Crystal record: SrNi2BiP (I4mm)

SrNi2BiP was built from SrPd2AsSb (I4mm; itself made from SrPd2As2 by substitution) by replacing Sb by P, then replacing As by Bi, then replacing Pd by Ni.

Method
Structure relaxed by r2SCAN in the program VASP. Relaxed separately: PBEsol (VASP).

Computing times, on virtual CPUs of a shared Intel Xeon server
Method | k-points | One run
r2SCAN (VASP) | 9×9×9 | not given
r2SCAN (GPAW) | 9×9×9 | 5 min on 8 CPUs
PBEsol (VASP) | 9×9×9 | not given
One run is the wall time to compute the 5-atom cell from scratch, at fixed geometry with those k-points, plus any analysis of its bands, orbitals and charges, which differs between methods.

The cell's proportions changed by 28% as it relaxed. The properties listed below are for a state with no moment on Ni. The formation energy's elemental references include orthorhombic P. The density of states is a broadened average over interpolated bands, and can be 20% or more from the value at the Fermi level itself.

Structure
The crystal is tetragonal (I4mm). Its primitive cell in POSCAR format:
SrNi2BiP
1.0
-1.9949 1.9949 -6.3664
-1.9949 -1.9949 -6.3664
-3.9897 0 0
Bi Sr Ni P
1 1 2 1
Direct
0.6378 0.6378 0.3622
0.9707 0.9707 0.0293
0.2721 0.2721 0.2279
0.7721 0.7721 0.7279
0.3473 0.3473 0.6527

Properties
Method | Formation energy (eV/atom) | Volume per atom (Å³) | Density of states at E_F (states/eV per atom)
r2SCAN | −0.567 | 20.27 | 0.77
PBEsol | −0.553 | 19.59 | 0.78

It has no band gap in r2SCAN, and the states at the Fermi level are mainly Ni d. The machine-learned potential PET-OMat-S has no result, as it relaxes the crystal to another structure.